Relaxed structures: ZrTiN2

The amount of W in ZrTiN2 was varied, by putting it in place of one Zr atom in cells of 32 and 16 atoms. In each cell the atoms and the lattice relaxed.

ZrTiN2 (R-3m), relaxed in PBEsol (VASP):
{"group": "R-3m", "cell": {"a": 3.103, "c": 30.411}, "sites": [["N", "3a", 0, 0, 0], ["N", "3b", 0, 0, 0.5], ["N", "6c", 0, 0, 0.2441], ["Ti", "6c", 0, 0, 0.1279], ["Zr", "6c", 0, 0, 0.3779]]}

ZrTiN2 (R-3m), relaxed in rSCAN (VASP):
{"group": "R-3m", "cell": {"a": 3.122, "c": 30.589}, "sites": [["N", "3a", 0, 0, 0], ["N", "3b", 0, 0, 0.5], ["N", "6c", 0, 0, 0.2443], ["Ti", "6c", 0, 0, 0.1279], ["Zr", "6c", 0, 0, 0.3779]]}

W substituting for Zr in ZrTiN2 (R-3m), 12.5% W, relaxed in PBEsol (VASP):
{"group": "R3m", "cell": {"a": 6.176, "c": 30.329}, "sites": [["N", "3a", 0, 0, 0.0001], ["N", "3a", 0, 0, 0.244], ["N", "3a", 0, 0, 0.5], ["N", "3a", 0, 0, 0.7559], ["N", "9b", 0.0006, 0.5003, 0.4995], ["N", "9b", 0.0015, 0.5008, 0.0008], ["N", "9b", 0.1672, 0.3345, 0.5777], ["N", "9b", 0.1693, 0.3385, 0.0887], ["Ti", "3a", 0, 0, 0.1295], ["Ti", "3a", 0, 0, 0.8718], ["Ti", "9b", 0.0001, 0.5, 0.8724], ["Ti", "9b", 0.006, 0.503, 0.1267], ["W", "3a", 0, 0, 0.3772], ["Zr", "3a", 0, 0, 0.6218], ["Zr", "9b", 0.1669, 0.3339, 0.7115], ["Zr", "9b", 0.1676, 0.3352, 0.956]]}

W substituting for Zr in ZrTiN2 (R-3m), 25% W, relaxed in PBEsol (VASP):
16
Lattice="1.5388 2.6653 0 -1.5388 2.6653 0 -1.5388 -0.8884 20.1259" pbc="T T T"
N -1.539 2.665 0.019
Zr 0 1.777 1.382
N 0 3.554 2.754
Ti -1.539 2.665 3.92
N 0 1.777 5.131
Ti 0 3.554 6.287
N -1.539 2.665 7.481
W 0 1.777 8.721
N 0 3.554 9.932
Zr -1.539 2.665 11.33
N 0 1.777 12.671
Ti -1.539 0.888 13.859
N -1.539 2.665 15.045
Ti 0 1.777 16.231
N -1.539 0.888 17.403
Zr -1.539 2.665 18.777

W substituting for Zr in ZrTiN2 (R-3m), 25% W, relaxed in rSCAN (VASP):
16
Lattice="1.548 2.6813 0 -1.548 2.6813 0 -1.548 -0.8938 20.2186" pbc="T T T"
N -1.548 2.681 0.02
Zr 0 1.788 1.389
N 0 3.575 2.765
Ti -1.548 2.681 3.941
N 0 1.788 5.162
Ti 0 3.575 6.326
N -1.548 2.681 7.522
W 0 1.788 8.769
N 0 3.575 9.98
Zr -1.548 2.681 11.371
N 0 1.788 12.714
Ti -1.548 0.894 13.919
N -1.548 2.681 15.109
Ti 0 1.788 16.302
N -1.548 0.894 17.486
Zr -1.548 2.681 18.864
